Crystal record: La2Y2BiSb (Imma)

La2Y2BiSb was modelled from LaYBi (P4/nmm) by replacing 50% of the Bi by Sb in an ordered pattern.

Method
r2SCAN: meta-GGA DFT (our DFT code), gave the structure
HSE06: hybrid DFT (our DFT code), relaxed for itself
PBEsol: plane-wave DFT (our DFT code), relaxed for itself

Computing times, on virtual CPUs of a shared AMD EPYC server
Method | k-points | One run
r2SCAN (our DFT code) | 5×5×5 | 1.9 min on 1 CPU
PBEsol (our DFT code) | 5×5×5 | 78 s on 1 CPU
r2SCAN+SOC (our DFT code) | 5×5×5 | 67 s on 4 CPUs
HSE06 (our DFT code) | 5×5×5 | 74 s on 8 CPUs
One run is the wall time to compute the 12-atom cell from scratch, at fixed geometry with those k-points, plus any analysis of its bands, orbitals and charges, which differs between methods.

HSE06 tends to make a metal's bands too wide and its moments too large, so a GGA is often nearer to measurement. The density of states is a broadened average over interpolated bands, and can be 20% or more from the value at the Fermi level itself.

Structure
The crystal is orthorhombic (Imma). Its primitive cell in fractional coordinates:
a, b, c = 6.572, 6.573, 10.055 Å; α, β, γ = 109.08°, 109.07°, 90°
Y 0 0.0018 0
Y 0.5 0.4982 0
Y 0 0.4982 0
Y 0.5 0.0018 0
La 0.9269 0.9269 0.3537
La 0.4248 0.4248 0.3496
La 0.5752 0.0752 0.6504
La 0.0731 0.5731 0.6463
Sb 0.1177 0.1177 0.7355
Sb 0.8823 0.3823 0.2645
Bi 0.6164 0.6164 0.7327
Bi 0.3836 0.8836 0.2673

Properties
Property | Method and value
Formation energy (eV/atom) | r2SCAN gives −0.950, HSE06 gives −0.976, PBEsol gives −0.818
Volume per atom (Å³) | r2SCAN gives 32.10, HSE06 gives 31.84, PBEsol gives 30.73
Density of states within 0.4 eV of E_F (states/eV per atom) | r2SCAN gives 0.90, HSE06 gives 0.66, PBEsol gives 1.12

It has no band gap in r2SCAN, and the states at the Fermi level are mainly La d and Y d. It has none in HSE06 either. GAM in the program VASP disagrees on the density of states within 0.4 eV of E_F, giving 1.58 states/eV per atom.

Stability
At 0 K, r2SCAN finds no imaginary vibration at the zone centre.